Relaxed structures: CeZnPO

In CeZnPO, one O atom in 8 was replaced by N, S or Br. All runs used one cell of 32 atoms, in which the atoms and the lattice relaxed.

N substituting for O in CeZnPO (R-3m), 1 in 8, spin-polarized, relaxed in PBEsol:
{"group": "R3m", "cell": {"a": 7.858, "c": 30.441}, "sites": [["Ce", "3a", 0, 0, 0.3796], ["Ce", "3a", 0, 0, 0.6189], ["Ce", "9b", 0.1667, 0.3334, 0.7147], ["Ce", "9b", 0.1689, 0.3378, 0.9522], ["N", "3a", 0, 0, 0.3052], ["O", "3a", 0, 0, 0.6953], ["O", "9b", 0.0027, 0.5014, 0.3053], ["O", "9b", 0.0044, 0.5022, 0.6952], ["P", "3a", 0, 0, 0.1139], ["P", "3a", 0, 0, 0.8862], ["P", "9b", 0.0003, 0.5002, 0.1133], ["P", "9b", 0.167, 0.334, 0.2196], ["Zn", "3a", 0, 0, 0.1967], ["Zn", "3a", 0, 0, 0.8039], ["Zn", "9b", 0.1668, 0.3337, 0.5293], ["Zn", "9b", 0.1669, 0.3338, 0.1372]]}

S substituting for O in CeZnPO (R-3m), 1 in 8, spin-polarized, relaxed in PBEsol:
{"group": "R3m", "cell": {"a": 7.958, "c": 30.629}, "sites": [["Ce", "3a", 0, 0, 0.3869], ["Ce", "3a", 0, 0, 0.6191], ["Ce", "9b", 0.0329, 0.5165, 0.6175], ["Ce", "9b", 0.1678, 0.3355, 0.715], ["O", "3a", 0, 0, 0.6949], ["O", "9b", 0.0046, 0.5023, 0.3051], ["O", "9b", 0.009, 0.5045, 0.6957], ["P", "3a", 0, 0, 0.1146], ["P", "3a", 0, 0, 0.882], ["P", "9b", 0.0008, 0.5004, 0.1139], ["P", "9b", 0.1668, 0.3336, 0.2196], ["S", "3a", 0, 0, 0.3014], ["Zn", "3a", 0, 0, 0.1979], ["Zn", "3a", 0, 0, 0.8017], ["Zn", "9b", 0.0017, 0.5008, 0.8046], ["Zn", "9b", 0.0059, 0.5029, 0.1956]]}
